Relaxed structures: WVS3Te

One point defect at a time was put into WVS3Te: S vacancy (site 5 of 6); V vacancy (6-fold site); S-on-Te antisite (next to 3 W). The perfect cell has 36 atoms. Its lattice was held, and the atoms relaxed.

WVS3Te (P3m1), spin-polarized, relaxed in rVV10:
{"group": "P3m1", "cell": {"a": 3.31, "c": 25.4}, "sites": [["S", "1a", 0, 0, 0.3033], ["S", "1a", 0, 0, 0.8111], ["S", "1b", "1/3", "2/3", 0.0698], ["S", "1b", "1/3", "2/3", 0.1854], ["S", "1b", "1/3", "2/3", 0.5698], ["S", "1b", "1/3", "2/3", 0.6921], ["Te", "1a", 0, 0, 0.4406], ["Te", "1a", 0, 0, 0.9415], ["V", "1a", 0, 0, 0.1278], ["V", "1b", "1/3", "2/3", 0.8646], ["W", "1a", 0, 0, 0.6309], ["W", "1b", "1/3", "2/3", 0.3629]]}

A neutral S vacancy (site 5 of 6) in WVS3Te (P3m1), 36-atom cell, spin-polarized, relaxed in rVV10:
{"group": "P31m", "cell": {"a": 5.733, "c": 25.4}, "sites": [["S", "1a", 0, 0, 0.306], ["S", "1a", 0, 0, 0.4283], ["S", "1a", 0, 0, 0.8798], ["S", "2b", "1/3", "2/3", 0.306], ["S", "2b", "1/3", "2/3", 0.4283], ["S", "2b", "1/3", "2/3", 0.8095], ["S", "2b", "1/3", "2/3", 0.9323], ["S", "3c", 0, 0.333, 0.6941], ["S", "3c", 0, 0.3342, 0.1875], ["Te", "3c", 0, 0.3315, 0.0575], ["Te", "3c", 0, 0.3334, 0.5566], ["V", "1a", 0, 0, 0.1347], ["V", "2b", "1/3", "2/3", 0.1337], ["V", "3c", 0, 0.3985, 0.8703], ["W", "1a", 0, 0, 0.6341], ["W", "2b", "1/3", "2/3", 0.6342], ["W", "3c", 0, 0.3333, 0.3671]]}

A neutral V vacancy (6-fold site) in WVS3Te (P3m1), 36-atom cell, spin-polarized, relaxed in rVV10:
{"group": "P31m", "cell": {"a": 5.733, "c": 25.4}, "sites": [["S", "1a", 0, 0, 0.1916], ["S", "1a", 0, 0, 0.696], ["S", "2b", "1/3", "2/3", 0.1916], ["S", "2b", "1/3", "2/3", 0.6961], ["S", "3c", 0, 0.4856, 0.9294], ["S", "3c", 0, 0.6667, 0.3091], ["S", "3c", 0, 0.6667, 0.4313], ["S", "3c", 0, 0.6718, 0.8135], ["Te", "1a", 0, 0, 0.0605], ["Te", "1a", 0, 0, 0.5588], ["Te", "2b", "1/3", "2/3", 0.062], ["Te", "2b", "1/3", "2/3", 0.5587], ["V", "2b", "1/3", "2/3", 0.8599], ["V", "3c", 0, 0.6674, 0.1382], ["W", "1a", 0, 0, 0.3702], ["W", "2b", "1/3", "2/3", 0.3702], ["W", "3c", 0, 0.6665, 0.6363]]}

A neutral S-on-Te antisite (next to 3 W) in WVS3Te (P3m1), 36-atom cell, spin-polarized, relaxed in rVV10:
{"group": "P31m", "cell": {"a": 5.733, "c": 25.4}, "sites": [["S", "1a", 0, 0, 0.189], ["S", "1a", 0, 0, 0.5736], ["S", "1a", 0, 0, 0.697], ["S", "2b", "1/3", "2/3", 0.189], ["S", "2b", "1/3", "2/3", 0.6938], ["S", "3c", 0, 0.6664, 0.3087], ["S", "3c", 0, 0.6664, 0.8138], ["S", "3c", 0, 0.6667, 0.9295], ["S", "3c", 0, 0.6677, 0.4311], ["Te", "1a", 0, 0, 0.0587], ["Te", "2b", "1/3", "2/3", 0.0587], ["Te", "2b", "1/3", "2/3", 0.5573], ["V", "1a", 0, 0, 0.8714], ["V", "2b", "1/3", "2/3", 0.8714], ["V", "3c", 0, 0.6667, 0.1356], ["W", "1a", 0, 0, 0.3697], ["W", "2b", "1/3", "2/3", 0.37], ["W", "3c", 0, 0.6739, 0.6347]]}
